Magnetic moments of Sr4NiMoO8 (Cmmm)

The starting structure is that of Sr4FeMoO8 (Cmmm), with Fe replaced by Ni.

Method
VASP relaxed the atoms and the lattice in PBE+U, with PBE PAW potentials (O, Ni_pv, Sr_sv, Mo_pv), a 520 eV cutoff, Gaussian smearing of 0.05 eV, U = 6.2 eV on Ni d, U = 4.38 eV on Mo d and 5×5×4 k-points along the computed cell's own vectors. r2SCAN was run once at that geometry, with no U, from the same starting spins. The spins are collinear and spin–orbit coupling is left out, so no moment has an orbital part. An atom's moment is the part within a sphere round it, so the atoms' moments needn't add up to the cell's. In a test, such moments on V to Ni lay typically 0.2 to 0.4 μB from measured ordered moments. In a test, a search of spin orders like the one below ended with antiparallel spins for three in four known antiferromagnets, and with parallel ones for seven in eight ferromagnets.

Computing times, on virtual CPUs of a shared Intel Xeon server
Method | k-points | Work | Runs | Total CPU time
PBE+U (VASP) | 5×5×4 | 1 cell of 14 atoms, relaxed | 6 | 4.4 h
r2SCAN (VASP) | 5×5×4 | 1 cell of 14 atoms, fixed geometry | 1 | 37 min
A total includes any relaxation, mostly from another method's geometry, and further runs for band edges, spin states, other properties or references, whose cells and meshes can differ.

The PBE+U formation energy is against the pure elements, each relaxed by the same method but with no U on Ni or Mo. It includes the fitted corrections of Wang et al. (2021) that the Materials Project uses: −0.687 eV for each O, −2.541 eV for each Ni and −3.202 eV for each Mo. In a test on known compounds, such values lay typically 0.05 eV per atom from measured enthalpies, and over 0.18 in one case of ten. It doesn't show whether the crystal is stable against other compounds.

Structure
The crystal is orthorhombic, Cmmm (No. 65), with a = 5.568 Å, b = 12.827 Å, c = 5.569 Å. These and the sites are of the conventional cell, and the computed one has 14 atoms.

Element | Site | Position | Spin moment in PBE+U (μB) | Spin moment in r2SCAN (μB)
O | 4i | 0, 0.1653, 0 | 0.04 | 0.07
O | 4j | 0, 0.3435, 1/2 | 0.00 | 0.00
O | 8o | 0.2588, 0, 0.2615 | 0.02 | 0.05
Ni | 2a | 0, 0, 0 | 1.78 | 1.67
Sr | 4i | 0, 0.3514, 0 | 0.00 | 0.00
Sr | 4j | 0, 0.1450, 1/2 | 0.00 | 0.00
Mo | 2c | 0, 1/2, 1/2 | 0.05 | 0.03

Results
Net spin moment of the 14-atom cell: PBE+U gives 2.00 μB, r2SCAN gives 2.00 μB
Formation energy: PBE+U gives −2.674 eV/atom
Volume: PBE+U gives 14.20 Å³ per atom

In PBE+U the state given has parallel spins, and a gap at the computed k-points. Its spins started with sizes of 3 μB on Ni and 1 μB on Mo. The crystal was first relaxed from a start with parallel spins, and two other patterns of signs were then tried at that geometry. The first state is the one given. The nearest other had antiparallel spins that cancel, and lay within 1 meV per atom of Ni of it, above or below. So small a difference leaves the true order open. The relaxation kept the symmetry of the atoms and their starting spins. Any distortions of under 0.02 Å were then averaged out.